Crystal record: HfSn2SiO8 (C2)

This crystal was modelled from GeSi3O8 (C2; itself made from SiO2 by substitution) by replacing Ge by Hf, then replacing 66.7% of the Si by Sn in an ordered pattern.

We optimised the atoms and lattice with plane-wave PBE in VASP, keeping the symmetry. We then ran the hybrid HSE06 (VASP) on the result. For comparison we relaxed it with the machine-learned potential MACE-MPA-0.

Computing times, on virtual CPUs of a shared server
Method | k-points | One run
PBE (VASP) | 5×5×4 | 4 min on 2 CPUs
r2SCAN+rVV10 (VASP) | 5×5×4 | 9.4 min on 2 CPUs
HSE06 (VASP) | 3×3×2 | 6.3 min on 6 CPUs
MACE-MPA-0 | n/a | under 1 s on 1 CPU
One run is the wall time to compute the 12-atom cell from scratch, at fixed geometry with those k-points, plus any analysis of its bands, orbitals and charges, which differs between methods.

The crystal is monoclinic (C2). Its primitive cell in POSCAR format:
HfSn2SiO8
1.0
3.9827 -4.1226 -0.0123
3.9827 4.1226 -0.0123
-0.0243 0 8.0805
O Sn Si Hf
8 2 1 1
Direct
0.0594 0.8174 0.1546
0.0817 0.2959 0.5721
0.7041 0.9183 0.4279
0.1837 0.4916 0.9445
0.1826 0.9406 0.8454
0.5084 0.8163 0.0555
0.5822 0.2995 0.6992
0.7005 0.4178 0.3008
0.7386 0.7379 0.2248
0.2621 0.2614 0.7752
0.2351 0.7649 0
0.7616 0.2384 0.5

Property | Method and value
Band gap (eV) | PBE gives 3.27, HSE06 gives 5.02
Formation energy (eV/atom) | PBE gives −2.160, MACE-MPA-0 gives −2.321
Volume per atom (Å³) | PBE gives 22.11, MACE-MPA-0 gives 21.97
Bulk modulus (GPa) | MACE-MPA-0 gives 19

In PBE the gap is nearly direct; the valence edge is mainly O p; the conduction edge is mainly Sn s and O p. Local-orbital vdW-DF in the program SIESTA disagrees on the volume per atom, giving 19.64 Å³.

At 0 K, MACE-MPA-0 finds no imaginary vibration in a supercell of 48 atoms. Its PBE energy of mixing from HfSi3O8 and HfSn3O8 in the C2 structure is +18 meV/atom.